Monoclinic Ca12GdAl14 from first principles

The starting structure is that of Ca13Al14 (C2/m), with the Ca on one of its sites replaced by Gd.

VASP relaxed the atoms and the lattice in PBE+U, with PBE PAW potentials (Al, Ca_pv, Gd), a 520 eV cutoff, Gaussian smearing of 0.1 eV, U = 6 eV on Gd f and 3×3×3 k-points along the computed cell's own vectors. The spins are collinear and spin–orbit coupling is left out, so no moment has an orbital part. An atom's moment is the part within a sphere round it, so the atoms' moments needn't add up to the cell's.

Computing times, on virtual CPUs of a shared server
Method | k-points | Work | Runs | Total CPU time
PBE+U (VASP) | 3×3×3 | 1 cell of 27 atoms, relaxed | 3 | 5.8 h
A total includes any relaxation, mostly from another method's geometry, and further runs for band edges, spin states, other properties or references, whose cells and meshes can differ.

The PBE+U formation energy is against the pure elements, each relaxed by the same method, and has no fitted corrections. In a test on known compounds, such values lay typically 0.05 eV per atom from measured enthalpies, and over 0.18 in one case of ten. It doesn't show whether the crystal is stable against other compounds.

Net spin moment of the 27-atom cell: PBE+U gives 7.56 μB
Formation energy: PBE+U gives −0.259 eV/atom
Volume: PBE+U gives 25.71 Å³ per atom

In PBE+U the state given has parallel spins, and no gap or one of under 0.1 eV. Its spins started with sizes of 7 μB on Gd. The crystal was relaxed from a start with parallel spins. No other order was tried, so the true one is left open. The relaxation kept the symmetry of the atoms and their starting spins. Any distortions of under 0.02 Å were then averaged out.

The crystal is monoclinic (C2/m). Its 27-atom cell in extended XYZ format, in Å:
27
Lattice="7.7365 -4.8726 0.0083 7.7365 4.8726 0.0083 -3.0283 0 9.2049" pbc="T T T"
Al 9.94 1.326 0.763
Al 9.94 -1.326 0.763
Al 2.504 -1.326 8.459
Al 2.504 1.326 8.459
Al -0.482 0 1.523
Al 12.927 0 7.699
Al 1.996 0 6.033
Al 10.449 0 3.189
Al 3.949 0 3.986
Al 8.495 0 5.235
Al 6.222 1.463 4.611
Al 6.222 -1.463 4.611
Al 7.736 2.699 0.008
Al 7.736 -2.699 0.008
Ca 8.904 2.893 3.395
Ca 8.904 -2.893 3.395
Ca 3.54 -2.893 5.826
Ca 3.54 2.893 5.826
Ca 4.889 -2.72 2.094
Ca 4.889 2.72 2.094
Ca 7.555 2.72 7.128
Ca 7.555 -2.72 7.128
Ca 2.754 0 0.765
Ca 9.69 0 8.457
Ca 7.194 0 1.871
Ca 5.25 0 7.35
Gd -1.514 0 4.602

Spin moments in μB, in the same order of atoms:
PBE+U: 0.00 0.00 0.00 0.00 −0.01 −0.01 −0.01 −0.01 0.00 0.00 −0.01 −0.01 0.00 0.00 0.01 0.01 0.01 0.01 0.01 0.01 0.01 0.01 −0.01 −0.01 −0.02 −0.02 7.07